Crystal record: BaSrAuBi (F-43m)

This crystal was derived from BaSrAuSb (F-43m) by replacing Sb by Bi.

r2SCAN: meta-GGA DFT (VASP), gave the structure
PBEsol: plane-wave DFT (VASP), relaxed for itself
PET-MAD-S 1.6: machine-learned potential, relaxed for itself
r2SCAN+rVV10: meta-GGA DFT (VASP), relaxed for itself

Computing times, on virtual CPUs of a shared Intel Xeon server
Method | k-points | One run
r2SCAN (VASP) | 7×7×7 | 1.9 min on 1 CPU
PBEsol (VASP) | 7×7×7 | 50 s on 1 CPU
r2SCAN+rVV10 (VASP) | 7×7×7 | 3.1 min on 1 CPU
M06-2X (VASP) | 4×4×4 | 5.9 min on 4 CPUs
HSE06 (VASP) | 4×4×4 | 3.8 min on 4 CPUs
PET-MAD-S 1.6 | n/a | under 1 s on 1 CPU
One run is the wall time to compute the 4-atom cell from scratch, at fixed geometry with those k-points, plus any analysis of its bands, orbitals and charges, which differs between methods.

Spin-orbit coupling is left out of the properties listed below, though the crystal holds Bi.

Property | r2SCAN | PBEsol | PET-MAD-S 1.6 | r2SCAN+rVV10
Band gap (eV) | 0.71 | 0.37 | n/a | 0.67
Formation energy (eV/atom) | −1.005 | −0.846 | −1.005 | −1.000
Volume per atom (Å³) | 34.06 | 32.38 | 34.20 | 33.36
Bulk modulus (GPa) | n/a | 38 | 32 | n/a
Harmonic-mean electron mass (m_e) | 0.152 | 0.112 | n/a | n/a
Harmonic-mean hole mass (m_e) | 0.23 | 0.24 | n/a | n/a
Shear modulus (GPa) | n/a | 18 | 13 | n/a
Debye temperature from elasticity (K) | n/a | 156 | 133 | n/a
Highest TO phonon at Γ (cm⁻¹) | 99 | 102 | 99 | n/a

In r2SCAN the gap is indirect; the valence edge is mainly Bi p and Au s. M06-2X typically makes a semiconductor's gap 2.3 eV too wide. The hybrid M06-2X in the program VASP disagrees on the band gap, giving 2.53 eV.

At 0 K, r2SCAN finds no imaginary vibration at the zone centre.

The crystal is cubic (F-43m). Its primitive cell in extended XYZ format, in Å:
4
Lattice="0 4.0841 4.0841 4.0841 0 4.0841 4.0841 4.0841 0" pbc="T T T"
Sr 4.084 4.084 4.084
Bi 2.042 2.042 2.042
Ba 0 0 0
Au 6.126 6.126 6.126